Relaxed structures: Nb8Rh

Films of Nb8Rh with (110) faces were cut to different thicknesses. Each has the bulk's composition, and bare surfaces. The in-plane lattice was held at the bulk's, and all atoms relaxed.

Nb8Rh (I4/mmm), relaxed in r2SCAN+rVV10:
{"group": "I4/mmm", "cell": {"a": 9.728, "c": 3.294}, "sites": [["Nb", "8h", 0.1643, 0.1643, 0.5], ["Nb", "8i", 0, 0.3302, 0], ["Rh", "2a", 0, 0, 0]]}

The (110) surface of Nb8Rh (I4/mmm), 6.8 Å film, relaxed in r2SCAN:
9
Lattice="7.0912 -0.0054 0 -0.7673 3.2138 0 0 0 17.5165" pbc="T T F"
Nb 0 0 6.528
Nb 4.487 1.071 6.543
Nb 1.837 2.137 6.543
Nb 2.176 0.52 8.758
Rh -0.384 1.607 8.758
Nb 4.147 2.689 8.758
Nb 0 0 10.989
Nb 4.487 1.071 10.973
Nb 1.837 2.137 10.973

The (110) surface of Nb8Rh (I4/mmm), 6.8 Å film, relaxed in PBEsol:
9
Lattice="7.0369 0 0 -0.7591 3.1791 0 0 0 17.5165" pbc="T T F"
Nb 0 0 6.555
Nb 4.448 1.062 6.555
Nb 1.83 2.117 6.555
Nb 2.161 0.516 8.758
Rh -0.38 1.59 8.758
Nb 4.117 2.663 8.758
Nb 0 0 10.962
Nb 4.448 1.062 10.961
Nb 1.83 2.117 10.961

The (110) surface of Nb8Rh (I4/mmm), 6.8 Å film, relaxed in r2SCAN+rVV10:
9
Lattice="7.0729 -0.0046 0 -0.765 3.2041 0 0 0 17.5165" pbc="T T F"
Nb 0 0 6.53
Nb 4.476 1.069 6.543
Nb 1.832 2.131 6.543
Nb 2.171 0.518 8.758
Rh -0.383 1.602 8.758
Nb 4.136 2.681 8.758
Nb 0 0 10.986
Nb 4.476 1.069 10.974
Nb 1.832 2.131 10.974

The (110) surface of Nb8Rh (I4/mmm), 13.7 Å film, relaxed in r2SCAN:
18
Lattice="7.0912 -0.0054 0 -0.7673 3.2138 0 0 0 24.361" pbc="T T F"
Nb 0 0 6.536
Nb 4.47 1.067 6.508
Nb 1.854 2.141 6.508
Nb 2.194 0.524 8.73
Rh -0.384 1.607 8.701
Nb 4.13 2.685 8.73
Nb 0 0 11.02
Nb 4.499 1.074 11.012
Nb 1.825 2.134 11.012
Nb 2.209 0.527 13.349
Nb -0.384 1.607 13.341
Nb 4.115 2.681 13.349
Nb 4.513 1.078 15.631
Nb 1.81 2.131 15.631
Rh 0 0 15.66
Nb -0.384 1.607 17.825
Nb 2.238 0.534 17.853
Nb 4.086 2.674 17.853

The (110) surface of Nb8Rh (I4/mmm), 13.7 Å film, relaxed in PBEsol:
18
Lattice="7.0369 0 0 -0.7591 3.1791 0 0 0 24.361" pbc="T T F"
Nb 0 0 6.574
Nb 4.439 1.06 6.551
Nb 1.839 2.119 6.551
Rh -0.38 1.59 8.734
Nb 2.178 0.52 8.757
Nb 4.1 2.659 8.757
Nb 0 0 11.028
Nb 4.463 1.066 11.021
Nb 1.815 2.113 11.021
Nb 2.194 0.524 13.34
Nb -0.38 1.59 13.333
Nb 4.083 2.655 13.34
Rh 0 0 15.627
Nb 4.48 1.07 15.604
Nb 1.798 2.109 15.604
Nb 2.218 0.53 17.81
Nb -0.38 1.59 17.787
Nb 4.06 2.649 17.81

The (110) surface of Nb8Rh (I4/mmm), 13.7 Å film, relaxed in r2SCAN+rVV10:
18
Lattice="7.0729 -0.0046 0 -0.765 3.2041 0 0 0 24.361" pbc="T T F"
Nb 0 0 6.543
Nb 4.459 1.065 6.516
Nb 1.848 2.135 6.516
Nb 2.188 0.522 8.738
Rh -0.383 1.602 8.712
Nb 4.12 2.677 8.738
Nb 0 0 11.021
Nb 4.487 1.071 11.014
Nb 1.821 2.128 11.014
Nb 2.204 0.526 13.347
Nb -0.383 1.602 13.34
Nb 4.104 2.673 13.347
Rh 0 0 15.649
Nb 4.502 1.075 15.623
Nb 1.806 2.124 15.623
Nb 2.231 0.533 17.845
Nb -0.383 1.602 17.818
Nb 4.077 2.667 17.845

The (110) surface of Nb8Rh (I4/mmm), 20.5 Å film, relaxed in r2SCAN:
27
Lattice="7.0912 -0.0054 0 -0.7673 3.2138 0 0 0 31.2056" pbc="T T F"
Nb 0 0 6.504
Nb 4.471 1.068 6.482
Nb 1.853 2.141 6.482
Nb 2.194 0.524 8.701
Rh -0.384 1.607 8.671
Nb 4.13 2.685 8.701
Nb 0 0 10.993
Nb 4.501 1.075 10.98
Nb 1.823 2.134 10.98
Nb 2.218 0.53 13.321
Nb -0.384 1.607 13.338
Nb 4.106 2.679 13.321
Rh 0 0 15.603
Nb 4.501 1.075 15.603
Nb 1.823 2.134 15.603
Nb 2.218 0.53 17.885
Nb -0.384 1.607 17.868
Nb 4.106 2.679 17.885
Nb 0 0 20.213
Nb 4.501 1.075 20.225
Nb 1.823 2.134 20.225
Nb 2.194 0.524 22.504
Rh -0.384 1.607 22.535
Nb 4.13 2.685 22.504
Nb 0 0 24.701
Nb 4.471 1.068 24.724
Nb 1.853 2.141 24.724

The (110) surface of Nb8Rh (I4/mmm), 20.5 Å film, relaxed in PBEsol:
27
Lattice="7.0369 0 0 -0.7591 3.1791 0 0 0 31.2056" pbc="T T F"
Nb 4.44 1.06 6.549
Nb 1.838 2.119 6.549
Nb 0 0 6.569
Rh -0.38 1.59 8.73
Nb 2.177 0.52 8.755
Nb 4.101 2.659 8.755
Nb 0 0 11.025
Nb 4.465 1.066 11.015
Nb 1.813 2.113 11.015
Nb 2.2 0.525 13.338
Nb 4.078 2.654 13.338
Nb -0.38 1.59 13.353
Rh 0 0 15.603
Nb 4.467 1.066 15.603
Nb 1.811 2.113 15.603
Nb 2.2 0.525 17.868
Nb -0.38 1.59 17.852
Nb 4.078 2.654 17.868
Nb 0 0 20.18
Nb 4.465 1.066 20.19
Nb 1.813 2.113 20.19
Nb 2.177 0.52 22.451
Rh -0.38 1.59 22.476
Nb 4.101 2.659 22.451
Nb 0 0 24.636
Nb 4.44 1.06 24.656
Nb 1.838 2.119 24.656

The (110) surface of Nb8Rh (I4/mmm), 20.5 Å film, relaxed in r2SCAN+rVV10:
27
Lattice="7.0729 -0.0046 0 -0.765 3.2041 0 0 0 31.2056" pbc="T T F"
Nb 0 0 6.522
Nb 4.461 1.065 6.498
Nb 1.847 2.134 6.498
Nb 2.188 0.522 8.719
Rh -0.383 1.602 8.691
Nb 4.12 2.677 8.719
Nb 0 0 11.003
Nb 4.489 1.072 10.992
Nb 1.819 2.128 10.992
Nb 2.212 0.528 13.326
Nb -0.383 1.602 13.344
Nb 4.096 2.671 13.326
Rh 0 0 15.603
Nb 4.49 1.072 15.603
Nb 1.818 2.127 15.603
Nb 2.212 0.528 17.879
Nb -0.383 1.602 17.861
Nb 4.096 2.671 17.879
Nb 0 0 20.203
Nb 4.489 1.072 20.214
Nb 1.819 2.128 20.214
Nb 2.188 0.522 22.487
Rh -0.383 1.602 22.515
Nb 4.12 2.677 22.487
Nb 0 0 24.684
Nb 4.461 1.065 24.707
Nb 1.847 2.134 24.707
